Relaxed structures: Ge

A uniaxial stress strained pure Ge along [11-20]. Positive strain is tensile. The atoms and the rest of the lattice relaxed, so that the only stress is the imposed one.

Ge (P63/mmc), -1% uniaxial strain along [11-20], relaxed in PBEsol (GPAW):
{"group": "Cmcm", "cell": {"a": 3.966, "b": 6.957, "c": 6.616}, "sites": [["Ge", "8f", 0, 0.334, 0.5632]]}

Ge (P63/mmc), -0.5% uniaxial strain along [11-20], relaxed in PBEsol (GPAW):
{"group": "Cmcm", "cell": {"a": 3.986, "b": 6.948, "c": 6.611}, "sites": [["Ge", "8f", 0, 0.3337, 0.563]]}

Ge (P63/mmc), +0.5% uniaxial strain along [11-20], relaxed in PBEsol (GPAW):
{"group": "Cmcm", "cell": {"a": 4.026, "b": 6.93, "c": 6.601}, "sites": [["Ge", "8f", 0, 0.333, 0.0627]]}

Ge (P63/mmc), +1% uniaxial strain along [11-20], relaxed in PBEsol (GPAW):
{"group": "Cmcm", "cell": {"a": 4.046, "b": 6.922, "c": 6.596}, "sites": [["Ge", "8f", 0, 0.3327, 0.0625]]}

Ge (P63/mmc), +1% uniaxial strain along [11-20], other dimensions held, relaxed in PBEsol (GPAW):
{"group": "Cmcm", "cell": {"a": 4.046, "b": 6.939, "c": 6.606}, "sites": [["Ge", "8f", 0, 0.3328, 0.0625]]}
